Orthorhombic Gd3NiSn2 from first principles

The starting structure is that of Dy3NiSi2 (Pnma), with Dy replaced by Gd, and Si replaced by Sn.

Method
VASP relaxed the atoms and the lattice in PBE+U, with PBE PAW potentials (Ni_pv, Sn_d, Gd), a 520 eV cutoff, Gaussian smearing of 0.1 eV, U = 6 eV on Gd f and 2×6×2 k-points along the computed cell's own vectors. The spins are collinear and spin–orbit coupling is left out, so no moment has an orbital part. An atom's moment is the part within a sphere round it, so the atoms' moments needn't add up to the cell's.

Computing times, on virtual CPUs of a shared Intel Xeon server
Method | k-points | Work | Runs | Total CPU time
PBE+U (VASP) | 2×6×2 | 1 cell of 24 atoms, relaxed | 4 | 67 h
A total includes any relaxation, mostly from another method's geometry, and further runs for band edges, spin states, other properties or references, whose cells and meshes can differ.

The PBE+U formation energy is against the pure elements, each relaxed by the same method, and has no fitted corrections. In a test on known compounds, such values lay typically 0.05 eV per atom from measured enthalpies, and over 0.18 in one case of ten. It doesn't show whether the crystal is stable against other compounds.

Results
Net spin moment of the 24-atom cell: PBE+U gives 89.11 μB
Formation energy: PBE+U gives −0.652 eV/atom
Volume: PBE+U gives 26.43 Å³ per atom

In PBE+U the state given has parallel spins, and no gap or one of under 0.1 eV. Its spins started with sizes of 1.5 μB on Ni and 7 μB on Gd. The crystal was relaxed from a start with the spin of Gd opposed to those of the 3d metals. No other order was tried, so the true one is left open. The relaxation kept the symmetry of the atoms and their starting spins. Any distortions of under 0.02 Å were then averaged out.

Structure
The crystal is orthorhombic (Pnma). Its 24-atom cell in JSON:
{"lattice_angstrom": [[12.2403, 0.0, 0.0], [0.0, 4.3613, 0.0], [0.0, 0.0, 11.8842]], "species": ["Ni", "Ni", "Ni", "Ni", "Sn", "Sn", "Sn", "Sn", "Sn", "Sn", "Sn", "Sn", "Gd", "Gd", "Gd", "Gd", "Gd", "Gd", "Gd", "Gd", "Gd", "Gd", "Gd", "Gd"], "fractional": [[0.6269, 0.25, 0.3663], [0.1269, 0.25, 0.1337], [0.3731, 0.75, 0.6337], [0.8731, 0.75, 0.8663], [0.9881, 0.25, 0.81], [0.4881, 0.25, 0.69], [0.0119, 0.75, 0.19], [0.5119, 0.75, 0.31], [0.8065, 0.25, 0.4945], [0.3065, 0.25, 0.0055], [0.1935, 0.75, 0.5055], [0.6935, 0.75, 0.9945], [0.8804, 0.25, 0.0519], [0.3804, 0.25, 0.4481], [0.1196, 0.75, 0.9481], [0.6196, 0.75, 0.5519], [0.555, 0.25, 0.1262], [0.055, 0.25, 0.3738], [0.445, 0.75, 0.8738], [0.945, 0.75, 0.6262], [0.7294, 0.25, 0.7937], [0.2294, 0.25, 0.7063], [0.2706, 0.75, 0.2063], [0.7706, 0.75, 0.2937]]}

Spin moments in μB, in the same order of atoms:
PBE+U: −0.13 −0.13 −0.13 −0.13 −0.06 −0.06 −0.06 −0.06 −0.06 −0.06 −0.06 −0.06 6.98 6.98 6.98 6.98 6.99 6.99 6.99 6.99 7.01 7.01 7.01 7.01